Relaxed structures: TiV5

In TiV5, every Ti atom was replaced by Zr, Nb or Hf. Each began in the structure of TiV5, and the atoms and the lattice relaxed within its symmetry.

TiV5 (Cmmm), relaxed in rev-vdW-DF2 (VASP):
{"group": "Cmmm", "cell": {"a": 4.339, "b": 12.613, "c": 3.014}, "sites": [["Ti", "2a", 0, 0, 0], ["V", "2c", 0, 0.5, 0.5], ["V", "4i", 0, 0.3344, 0], ["V", "4j", 0, 0.1771, 0.5]]}

TiV5 (Cmmm), relaxed in BEEF-vdW (VASP):
{"group": "Cmmm", "cell": {"a": 4.351, "b": 12.765, "c": 3.036}, "sites": [["Ti", "2a", 0, 0, 0], ["V", "2c", 0, 0.5, 0.5], ["V", "4i", 0, 0.3347, 0], ["V", "4j", 0, 0.1767, 0.5]]}

TiV5 (Cmmm), relaxed in HSE06 (our DFT code):
{"group": "Cmmm", "cell": {"a": 4.428, "b": 12.386, "c": 3.004}, "sites": [["Ti", "2a", 0, 0, 0], ["V", "2c", 0, 0.5, 0.5], ["V", "4i", 0, 0.3361, 0], ["V", "4j", 0, 0.1826, 0.5]]}

TiV5 (started in Cmmm), relaxed in HSE12s (our DFT code) (doubtful: it relaxed to a cell whose proportions differ from the given one's by over 8%):
{"group": "P2/m", "cell": {"a": 4.515, "b": 3.005, "c": 6.456, "beta": 110.38}, "sites": [["Ti", "1a", 0, 0, 0], ["V", "1e", 0.5, 0.5, 0], ["V", "2m", 0.3352, 0, 0.6698], ["V", "2n", 0.1816, 0.5, 0.3636]]}

TiV5 (Cmmm), relaxed in WC (SIESTA):
{"group": "Cmmm", "cell": {"a": 4.313, "b": 12.631, "c": 3.013}, "sites": [["Ti", "2a", 0, 0, 0], ["V", "2c", 0, 0.5, 0.5], ["V", "4i", 0, 0.3343, 0], ["V", "4j", 0, 0.1765, 0.5]]}

ZrV5 (Cmmm), relaxed in BEEF-vdW (VASP):
{"group": "Cmmm", "cell": {"a": 4.449, "b": 13.117, "c": 3.093}, "sites": [["V", "2c", 0, 0.5, 0.5], ["V", "4i", 0, 0.331, 0], ["V", "4j", 0, 0.1833, 0.5], ["Zr", "2a", 0, 0, 0]]}

ZrV5 (started in Cmmm), relaxed in r2SCAN (our DFT code):
{"group": "P2/m", "cell": {"a": 4.437, "b": 3.075, "c": 6.887, "beta": 108.77}, "sites": [["V", "1e", 0.5, 0.5, 0], ["V", "2m", 0.3306, 0, 0.6613], ["V", "2n", 0.1843, 0.5, 0.3684], ["Zr", "1a", 0, 0, 0]]}

ZrV5 (started in Cmmm), relaxed in HSE12s (our DFT code) (doubtful: it relaxed to a cell whose proportions differ from the given one's by over 8%):
{"group": "P2/m", "cell": {"a": 4.734, "b": 2.969, "c": 6.722, "beta": 110.58}, "sites": [["V", "1e", 0.5, 0.5, 0], ["V", "2m", 0.3335, 0, 0.6656], ["V", "2n", 0.1875, 0.5, 0.3758], ["Zr", "1a", 0, 0, 0]]}

NbV5 (Cmmm), relaxed in PBEsol (our DFT code):
{"group": "Cmmm", "cell": {"a": 4.266, "b": 12.834, "c": 3.015}, "sites": [["Nb", "2a", 0, 0, 0], ["V", "2c", 0, 0.5, 0.5], ["V", "4i", 0, 0.3285, 0], ["V", "4j", 0, 0.174, 0.5]]}

NbV5 (Cmmm), relaxed in BEEF-vdW (VASP):
{"group": "Cmmm", "cell": {"a": 4.326, "b": 12.994, "c": 3.056}, "sites": [["Nb", "2a", 0, 0, 0], ["V", "2c", 0, 0.5, 0.5], ["V", "4i", 0, 0.3293, 0], ["V", "4j", 0, 0.1743, 0.5]]}

HfV5 (Cmmm), relaxed in rev-vdW-DF2 (VASP):
{"group": "Cmmm", "cell": {"a": 4.472, "b": 12.757, "c": 3.072}, "sites": [["Hf", "2a", 0, 0, 0], ["V", "2c", 0, 0.5, 0.5], ["V", "4i", 0, 0.3327, 0], ["V", "4j", 0, 0.1839, 0.5]]}

HfV5 (Cmmm), relaxed in BEEF-vdW (VASP):
{"group": "Cmmm", "cell": {"a": 4.492, "b": 12.891, "c": 3.101}, "sites": [["Hf", "2a", 0, 0, 0], ["V", "2c", 0, 0.5, 0.5], ["V", "4i", 0, 0.3331, 0], ["V", "4j", 0, 0.1836, 0.5]]}

HfV5 (Cmmm), relaxed in r2SCAN (our DFT code):
{"group": "Cmmm", "cell": {"a": 4.493, "b": 12.77, "c": 3.083}, "sites": [["Hf", "2a", 0, 0, 0], ["V", "2c", 0, 0.5, 0.5], ["V", "4i", 0, 0.3328, 0], ["V", "4j", 0, 0.1846, 0.5]]}

HfV5 (Cmmm), relaxed in HSE06 (our DFT code):
{"group": "Cmmm", "cell": {"a": 4.576, "b": 12.58, "c": 3.057}, "sites": [["Hf", "2a", 0, 0, 0], ["V", "2c", 0, 0.5, 0.5], ["V", "4i", 0, 0.3336, 0], ["V", "4j", 0, 0.1886, 0.5]]}

HfV5 (started in Cmmm), relaxed in HSE12s (our DFT code):
{"group": "P2/m", "cell": {"a": 4.65, "b": 3.017, "c": 6.678, "beta": 110.28}, "sites": [["Hf", "1a", 0, 0, 0], ["V", "1e", 0.5, 0.5, 0], ["V", "2m", 0.3339, 0, 0.6669], ["V", "2n", 0.1886, 0.5, 0.378]]}

HfV5 (Cmmm), relaxed in WC (SIESTA):
{"group": "Cmmm", "cell": {"a": 4.43, "b": 12.821, "c": 3.064}, "sites": [["Hf", "2a", 0, 0, 0], ["V", "2c", 0, 0.5, 0.5], ["V", "4i", 0, 0.3323, 0], ["V", "4j", 0, 0.1829, 0.5]]}

HfV5 (P2/m), held on the lattice of TiV5, relaxed in PBEsol (our DFT code):
{"group": "P2/m", "cell": {"a": 4.306, "b": 2.996, "c": 6.641, "beta": 108.91}, "sites": [["Hf", "1a", 0, 0, 0], ["V", "1e", 0.5, 0.5, 0], ["V", "2m", 0.332, 0, 0.6642], ["V", "2n", 0.1818, 0.5, 0.3636]]}

HfV5 (P2/m), held on the lattice of TiV5, relaxed in BEEF-vdW (VASP):
{"group": "P2/m", "cell": {"a": 4.357, "b": 3.036, "c": 6.735, "beta": 108.86}, "sites": [["Hf", "1a", 0, 0, 0], ["V", "1e", 0.5, 0.5, 0], ["V", "2m", 0.3331, 0, 0.6662], ["V", "2n", 0.1821, 0.5, 0.3641]]}

HfV5 (P2/m), held on the lattice of TiV5, relaxed in r2SCAN (our DFT code):
{"group": "P2/m", "cell": {"a": 4.344, "b": 3.027, "c": 6.693, "beta": 108.9}, "sites": [["Hf", "1a", 0, 0, 0], ["V", "1e", 0.5, 0.5, 0], ["V", "2m", 0.3327, 0, 0.6655], ["V", "2n", 0.1829, 0.5, 0.3655]]}

HfV5 (P2/m), held on the lattice of TiV5, relaxed in HSE12s (our DFT code) (doubtful: it relaxed to a cell whose proportions differ from the given one's by over 8%):
{"group": "P2/m", "cell": {"a": 4.515, "b": 3.0, "c": 6.466, "beta": 110.38}, "sites": [["Hf", "1a", 0, 0, 0], ["V", "1e", 0.5, 0.5, 0], ["V", "2m", 0.3329, 0, 0.6666], ["V", "2n", 0.1867, 0.5, 0.3727]]}
